Relaxed structures: RuNi2Al3

In RuNi2Al3, every Ni atom was replaced by Cu or Rh. Each began in the structure of RuNi2Al3, and the atoms and the lattice relaxed within its symmetry.

RuNi2Al3 (P-3m1), relaxed in r2SCAN+rVV10:
{"group": "P-3m1", "cell": {"a": 4.097, "c": 5.041}, "sites": [["Al", "1b", 0, 0, 0.5], ["Al", "2d", "1/3", "2/3", 0.1748], ["Ni", "2d", "1/3", "2/3", 0.6723], ["Ru", "1a", 0, 0, 0]]}

RuNi2Al3 (P-3m1), relaxed in HISS:
{"group": "P-3m1", "cell": {"a": 4.084, "c": 5.027}, "sites": [["Al", "1b", 0, 0, 0.5], ["Al", "2d", "1/3", "2/3", 0.173], ["Ni", "2d", "1/3", "2/3", 0.6762], ["Ru", "1a", 0, 0, 0]]}

RuCu2Al3 (P-3m1), relaxed in r2SCAN+rVV10:
{"group": "P-3m1", "cell": {"a": 4.154, "c": 5.194}, "sites": [["Al", "1b", 0, 0, 0.5], ["Al", "2d", "1/3", "2/3", 0.1728], ["Cu", "2d", "1/3", "2/3", 0.6886], ["Ru", "1a", 0, 0, 0]]}

RuCu2Al3 (P-3m1), relaxed in HISS:
{"group": "P-3m1", "cell": {"a": 4.155, "c": 5.221}, "sites": [["Al", "1b", 0, 0, 0.5], ["Al", "2d", "1/3", "2/3", 0.168], ["Cu", "2d", "1/3", "2/3", 0.6913], ["Ru", "1a", 0, 0, 0]]}

RuCu2Al3 (P-3m1), relaxed in HSE06:
{"group": "P-3m1", "cell": {"a": 4.17, "c": 5.235}, "sites": [["Al", "1b", 0, 0, 0.5], ["Al", "2d", "1/3", "2/3", 0.1683], ["Cu", "2d", "1/3", "2/3", 0.6896], ["Ru", "1a", 0, 0, 0]]}

RuRh2Al3 (P-3m1), relaxed in r2SCAN:
{"group": "P-3m1", "cell": {"a": 4.208, "c": 5.149}, "sites": [["Al", "1b", 0, 0, 0.5], ["Al", "2d", "1/3", "2/3", 0.1635], ["Rh", "2d", "1/3", "2/3", 0.6639], ["Ru", "1a", 0, 0, 0]]}

RuRh2Al3 (P-3m1), relaxed in r2SCAN+rVV10:
{"group": "P-3m1", "cell": {"a": 4.199, "c": 5.138}, "sites": [["Al", "1b", 0, 0, 0.5], ["Al", "2d", "1/3", "2/3", 0.1636], ["Rh", "2d", "1/3", "2/3", 0.6639], ["Ru", "1a", 0, 0, 0]]}

RuRh2Al3 (P-3m1), relaxed in HISS:
{"group": "P-3m1", "cell": {"a": 4.178, "c": 5.116}, "sites": [["Al", "1b", 0, 0, 0.5], ["Al", "2d", "1/3", "2/3", 0.1629], ["Rh", "2d", "1/3", "2/3", 0.664], ["Ru", "1a", 0, 0, 0]]}

RuRh2Al3 (P-3m1), relaxed in HSE06:
{"group": "P-3m1", "cell": {"a": 4.194, "c": 5.132}, "sites": [["Al", "1b", 0, 0, 0.5], ["Al", "2d", "1/3", "2/3", 0.163], ["Rh", "2d", "1/3", "2/3", 0.6638], ["Ru", "1a", 0, 0, 0]]}

RuRh2Al3 (P-3m1), held on the lattice of RuNi2Al3, relaxed in r2SCAN:
{"group": "P-3m1", "cell": {"a": 4.106, "c": 5.052}, "sites": [["Al", "1b", 0, 0, 0.5], ["Al", "2d", "1/3", "2/3", 0.1637], ["Rh", "2d", "1/3", "2/3", 0.6638], ["Ru", "1a", 0, 0, 0]]}

RuRh2Al3 (P-3m1), held on the lattice of RuNi2Al3, relaxed in PBEsol:
{"group": "P-3m1", "cell": {"a": 4.102, "c": 5.048}, "sites": [["Al", "1b", 0, 0, 0.5], ["Al", "2d", "1/3", "2/3", 0.1639], ["Rh", "2d", "1/3", "2/3", 0.6639], ["Ru", "1a", 0, 0, 0]]}

RuRh2Al3 (P-3m1), held on the lattice of RuNi2Al3, relaxed in r2SCAN+rVV10:
{"group": "P-3m1", "cell": {"a": 4.097, "c": 5.041}, "sites": [["Al", "1b", 0, 0, 0.5], ["Al", "2d", "1/3", "2/3", 0.1638], ["Rh", "2d", "1/3", "2/3", 0.6638], ["Ru", "1a", 0, 0, 0]]}

RuRh2Al3 (P-3m1), held on the lattice of RuNi2Al3, relaxed in HISS:
{"group": "P-3m1", "cell": {"a": 4.084, "c": 5.027}, "sites": [["Al", "1b", 0, 0, 0.5], ["Al", "2d", "1/3", "2/3", 0.1631], ["Rh", "2d", "1/3", "2/3", 0.6638], ["Ru", "1a", 0, 0, 0]]}

RuRh2Al3 (P-3m1), held on the lattice of RuNi2Al3, relaxed in HSE06:
{"group": "P-3m1", "cell": {"a": 4.101, "c": 5.049}, "sites": [["Al", "1b", 0, 0, 0.5], ["Al", "2d", "1/3", "2/3", 0.1632], ["Rh", "2d", "1/3", "2/3", 0.6637], ["Ru", "1a", 0, 0, 0]]}
